Relaxed structures: Ta3Nb5

Films of Ta3Nb5 with (110) faces were cut to different thicknesses. Each has the bulk's composition, and bare surfaces. The in-plane lattice was held at the bulk's, and all atoms relaxed.

Ta3Nb5 (P4/mmm), relaxed in PBEsol:
{"group": "P4/mmm", "cell": {"a": 3.274, "c": 13.108}, "sites": [["Nb", "1b", 0, 0, 0.5], ["Nb", "2g", 0, 0, 0.2491], ["Nb", "2h", 0.5, 0.5, 0.1258], ["Ta", "1a", 0, 0, 0], ["Ta", "2h", 0.5, 0.5, 0.3752]]}

The (110) surface of Ta3Nb5 (P4/mmm), 4.6 Å film, relaxed in r2SCAN:
16
Lattice="13.2142 0 0 0 4.6708 0 0 0 15.3155" pbc="T T F"
Nb 1.704 0 6.515
Nb 11.511 0 6.515
Nb 6.607 2.335 6.47
Nb 3.242 2.335 6.561
Nb 9.972 2.335 6.561
Ta 4.976 0 6.701
Ta 8.238 0 6.701
Ta 0 2.335 6.72
Ta 0 0 8.596
Ta 4.976 2.335 8.614
Ta 8.238 2.335 8.614
Nb 3.242 0 8.755
Nb 6.607 0 8.846
Nb 9.972 0 8.755
Nb 1.704 2.335 8.801
Nb 11.511 2.335 8.801

The (110) surface of Ta3Nb5 (P4/mmm), 4.6 Å film, relaxed in PBEsol:
16
Lattice="13.1102 0 0 0 4.6304 0 0 0 15.3155" pbc="T T F"
Nb 1.683 0 6.532
Nb 11.428 0 6.532
Nb 6.555 2.315 6.499
Nb 3.221 2.315 6.575
Nb 9.889 2.315 6.575
Ta 4.934 0 6.688
Ta 8.176 0 6.688
Ta 0 2.315 6.707
Ta 0 0 8.608
Ta 4.934 2.315 8.628
Ta 8.176 2.315 8.628
Nb 3.221 0 8.741
Nb 9.889 0 8.741
Nb 6.555 0 8.817
Nb 1.683 2.315 8.783
Nb 11.428 2.315 8.783

The (110) surface of Ta3Nb5 (P4/mmm), 6.9 Å film, relaxed in r2SCAN:
24
Lattice="13.2142 0 0 0 4.6708 0 0 0 17.6311" pbc="T T F"
Nb 1.689 0 6.523
Nb 11.526 0 6.523
Nb 3.261 2.335 6.526
Nb 6.607 2.335 6.495
Nb 9.954 2.335 6.526
Ta 4.982 0 6.617
Ta 8.232 0 6.617
Ta 0 2.335 6.631
Ta 0 0 8.816
Nb 3.291 0 8.816
Nb 6.607 0 8.816
Nb 9.923 0 8.816
Nb 1.672 2.335 8.816
Ta 4.963 2.335 8.816
Ta 8.252 2.335 8.816
Nb 11.543 2.335 8.816
Ta 4.982 0 11.014
Ta 8.232 0 11.014
Ta 0 2.335 11
Nb 1.689 0 11.108
Nb 11.526 0 11.108
Nb 3.261 2.335 11.105
Nb 6.607 2.335 11.136
Nb 9.954 2.335 11.105

The (110) surface of Ta3Nb5 (P4/mmm), 6.9 Å film, relaxed in PBEsol:
24
Lattice="13.1102 0 0 0 4.6304 0 0 0 17.6311" pbc="T T F"
Nb 1.672 0 6.544
Nb 11.439 0 6.544
Nb 3.239 2.315 6.548
Nb 6.555 2.315 6.528
Nb 9.871 2.315 6.548
Ta 4.938 0 6.618
Ta 8.173 0 6.618
Ta 0 2.315 6.634
Ta 0 0 8.816
Nb 3.262 0 8.816
Nb 6.555 0 8.816
Nb 9.848 0 8.816
Nb 1.658 2.315 8.816
Ta 4.923 2.315 8.816
Ta 8.188 2.315 8.816
Nb 11.452 2.315 8.816
Ta 4.938 0 11.013
Ta 8.173 0 11.013
Ta 0 2.315 10.997
Nb 1.672 0 11.087
Nb 11.439 0 11.087
Nb 3.239 2.315 11.083
Nb 6.555 2.315 11.103
Nb 9.871 2.315 11.083

The (110) surface of Ta3Nb5 (P4/mmm), 9.3 Å film, relaxed in r2SCAN:
32
Lattice="13.2142 0 0 0 4.6708 0 0 0 19.9466" pbc="T T F"
Nb 1.68 0 6.541
Nb 11.534 0 6.541
Nb 3.271 2.335 6.547
Nb 6.607 2.335 6.53
Nb 9.943 2.335 6.547
Ta 4.977 0 6.637
Ta 8.237 0 6.637
Ta 0 2.335 6.662
Ta 0 0 8.794
Nb 3.289 0 8.802
Nb 6.607 0 8.818
Nb 9.925 0 8.802
Nb 1.671 2.335 8.808
Ta 4.959 2.335 8.797
Ta 8.256 2.335 8.797
Nb 11.543 2.335 8.808
Nb 1.671 0 11.139
Ta 4.959 0 11.149
Ta 8.256 0 11.149
Nb 11.543 0 11.139
Nb 3.289 2.335 11.145
Nb 6.607 2.335 11.129
Nb 9.925 2.335 11.145
Ta 0 2.335 11.152
Ta 0 0 13.285
Ta 4.977 2.335 13.309
Ta 8.237 2.335 13.309
Nb 3.271 0 13.399
Nb 6.607 0 13.416
Nb 9.943 0 13.399
Nb 1.68 2.335 13.405
Nb 11.534 2.335 13.405

The (110) surface of Ta3Nb5 (P4/mmm), 9.3 Å film, relaxed in PBEsol:
32
Lattice="13.1102 0 0 0 4.6304 0 0 0 19.9466" pbc="T T F"
Nb 1.665 0 6.569
Ta 4.933 0 6.644
Ta 8.178 0 6.644
Nb 11.446 0 6.569
Nb 3.249 2.315 6.573
Nb 6.555 2.315 6.562
Nb 9.861 2.315 6.573
Ta 0 2.315 6.664
Ta 0 0 8.804
Nb 3.262 0 8.808
Nb 6.555 0 8.822
Nb 9.849 0 8.808
Nb 1.656 2.315 8.814
Ta 4.92 2.315 8.806
Ta 8.19 2.315 8.806
Nb 11.454 2.315 8.814
Nb 1.656 0 11.133
Ta 4.92 0 11.141
Ta 8.19 0 11.141
Nb 11.454 0 11.133
Ta 0 2.315 11.143
Nb 3.262 2.315 11.139
Nb 6.555 2.315 11.124
Nb 9.849 2.315 11.139
Ta 0 0 13.282
Ta 4.933 2.315 13.303
Ta 8.178 2.315 13.303
Nb 3.249 0 13.373
Nb 6.555 0 13.385
Nb 9.861 0 13.373
Nb 1.665 2.315 13.377
Nb 11.446 2.315 13.377

The (110) surface of Ta3Nb5 (P4/mmm), 11.6 Å film, relaxed in r2SCAN:
40
Lattice="13.2142 0 0 0 4.6708 0 0 0 22.2621" pbc="T T F"
Nb 1.679 0 6.527
Nb 11.536 0 6.527
Nb 3.275 2.335 6.546
Nb 6.607 2.335 6.508
Nb 9.94 2.335 6.546
Ta 4.972 0 6.634
Ta 8.242 0 6.634
Ta 0 2.335 6.655
Ta 0 0 8.78
Nb 3.283 0 8.803
Nb 6.607 0 8.824
Nb 9.931 0 8.803
Nb 1.673 2.335 8.81
Ta 4.964 2.335 8.785
Ta 8.25 2.335 8.785
Nb 11.541 2.335 8.81
Nb 1.644 0 11.131
Ta 4.948 0 11.131
Ta 8.266 0 11.131
Nb 11.57 0 11.131
Ta 0 2.335 11.131
Nb 3.304 2.335 11.131
Nb 6.607 2.335 11.131
Nb 9.91 2.335 11.131
Nb 6.607 0 13.438
Ta 0 0 13.483
Nb 3.283 0 13.459
Nb 9.931 0 13.459
Nb 1.673 2.335 13.452
Ta 4.964 2.335 13.477
Ta 8.25 2.335 13.477
Nb 11.541 2.335 13.452
Ta 4.972 0 15.628
Ta 8.242 0 15.628
Ta 0 2.335 15.607
Nb 1.679 0 15.735
Nb 11.536 0 15.735
Nb 3.275 2.335 15.717
Nb 9.94 2.335 15.717
Nb 6.607 2.335 15.754

The (110) surface of Ta3Nb5 (P4/mmm), 11.6 Å film, relaxed in PBEsol:
40
Lattice="13.1102 0 0 0 4.6304 0 0 0 22.2621" pbc="T T F"
Nb 6.555 2.315 6.55
Nb 1.664 0 6.562
Ta 4.929 0 6.649
Ta 8.182 0 6.649
Nb 11.446 0 6.562
Nb 3.252 2.315 6.577
Nb 9.859 2.315 6.577
Ta 0 2.315 6.669
Ta 0 0 8.801
Nb 3.256 0 8.819
Nb 6.555 0 8.836
Nb 9.854 0 8.819
Nb 1.66 2.315 8.825
Ta 4.924 2.315 8.807
Ta 8.186 2.315 8.807
Nb 11.45 2.315 8.825
Nb 1.634 0 11.131
Ta 4.911 0 11.131
Ta 8.199 0 11.131
Nb 11.476 0 11.131
Ta 0 2.315 11.131
Nb 3.273 2.315 11.131
Nb 6.555 2.315 11.131
Nb 9.837 2.315 11.131
Nb 3.256 0 13.443
Nb 6.555 0 13.426
Nb 9.854 0 13.443
Nb 1.66 2.315 13.437
Nb 11.45 2.315 13.437
Ta 0 0 13.461
Ta 4.924 2.315 13.455
Ta 8.186 2.315 13.455
Ta 4.929 0 15.613
Ta 8.182 0 15.613
Ta 0 2.315 15.593
Nb 1.664 0 15.701
Nb 11.446 0 15.701
Nb 3.252 2.315 15.685
Nb 6.555 2.315 15.712
Nb 9.859 2.315 15.685
